Crystal record: Gd3KNa2S6 (C2/m)

Gd3KNa2S6 was built from GdTlS2 (R-3m) by replacing 33.3% of the Tl by Rb in an ordered pattern, then replacing Tl by Na, then replacing Rb by K.

The geometry is from PBEsol (our DFT code, 420 eV cutoff) under symmetry constraints. Values from the hybrid HSE06 (our DFT code) and the machine-learned potential SevenNet-0 follow a separate relaxation.

Computing times, on virtual CPUs of a shared AMD EPYC server
Method | k-points | One run
PBEsol (our DFT code) | 4×4×4 | 92 s on 1 CPU
r2SCAN (our DFT code) | 4×4×4 | 62 s on 2 CPUs
v2-sregTM (VASP) | 4×4×4 | not given
B3PW91 (VASP) | 2×2×2 | not given
HSE06 (our DFT code) | 3×3×3 | 65 s on 4 CPUs
SevenNet-0 | n/a | under 1 s on 1 CPU
One run is the wall time to compute the 12-atom cell from scratch, at fixed geometry with those k-points, plus any analysis of its bands, orbitals and charges, which differs between methods. Semilocal runs correct the energies, forces and stresses of HSE06 (our DFT code) for a coarse k-mesh, and a single run's time leaves them out.

The formation energy's elemental references include the S8 molecule. PBEsol: Without U the 4f levels lie too near the Fermi level. HSE06: An open 4f shell can settle in one of several states, which need not be the lowest. The HSE06 k-mesh is coarse, which can put its gap about 0.05 eV off. Bulk Gd3KNa2S6 was computed with parallel spins. At its relaxed geometry under PBEsol, the lower of two antiparallel starts ends within 15 meV per magnetic atom, so the true order is left open.

Property | Method and value
Band gap (eV) | PBEsol gives 1.78, HSE06 gives 3.18
Formation energy (eV/atom) | PBEsol gives −1.885, HSE06 gives −2.009, SevenNet-0 gives −1.854
Spin moment per atom (μB) | PBEsol gives 1.75, HSE06 gives 1.75
Volume per atom (Å³) | PBEsol gives 23.75, HSE06 gives 24.63, SevenNet-0 gives 24.86
Bulk modulus (GPa) | PBEsol gives 46, HSE06 gives 45, SevenNet-0 gives 43

In PBEsol the valence edge is mainly S p; the conduction edge is mainly Gd f.

At 0 K, PBEsol finds no imaginary vibration at the zone centre.

The crystal is monoclinic, C2/m (No. 12), with a = 6.941 Å, b = 12.020 Å, c = 7.214 Å, β = 108.7°. Its sites are S 4i (0.245, 0, 0.719), 8j (0.263, 0.1695, 0.281); Gd 4h (0, 0.1662, 1/2), 2d (0, 1/2, 1/2); K 2a (0, 0, 0); Na 4g (0, 0.3329, 0).